Computed properties of Cu3Cl2Br (Immm)

This crystal was modelled from Ag3Cl2Br (Immm; itself made from AgCl by substitution) by replacing Ag by Cu.

We optimised the atoms and lattice with plane-wave PBE in VASP, keeping the symmetry. For comparison we relaxed it with the machine-learned potential PET-OMat-S.

Computing times, on virtual CPUs of a shared server
Method | k-points | One run
PBE (VASP) | 8×8×8 | 2.8 min on 1 CPU
PET-OMat-S | n/a | under 1 s on 1 CPU
One run is the wall time to compute the 6-atom cell from scratch, at fixed geometry with those k-points, plus any analysis of its bands, orbitals and charges, which differs between methods.

A machine-learned potential finds that this structure, once disturbed, distorts and gains at least 143 meV per atom. The formation energy's elemental references include the Br2 molecule.

data_Cu3Cl2Br
_symmetry_space_group_name_H-M 'Immm'
_symmetry_Int_Tables_number 71
_cell_length_a 3.697
_cell_length_b 5.269
_cell_length_c 11.029
_cell_angle_alpha 90
_cell_angle_beta 90
_cell_angle_gamma 90
loop_
_atom_site_label
_atom_site_fract_x
_atom_site_fract_y
_atom_site_fract_z
Cl1 0 0.5 0.1684
Br1 0.5 0 0
Cu1 0 0 0.1773
Cu2 0 0 0.5

Cu has 2 Br at 2.63 to 2.69 and 4 Cl at 2.51 to 2.64 Å.

Property | PBE | PET-OMat-S
Band gap (eV) | 0.16 | n/a
Formation energy (eV/atom) | −0.200 | −0.293
Volume per atom (Å³) | 17.90 | 17.58
Bulk modulus (GPa) | n/a | 59
Highest TO phonon at Γ (cm⁻¹) | n/a | 173

The tight-binding model GFN1-xTB disagrees on the band gap, giving 1.23 eV. Local-orbital revPBE in the program SIESTA disagrees on the band gap, giving 0.48 eV.

At 0 K, local-orbital revPBE in the program SIESTA finds it unstable, with imaginary vibration at the zone centre (down to 58i cm⁻¹).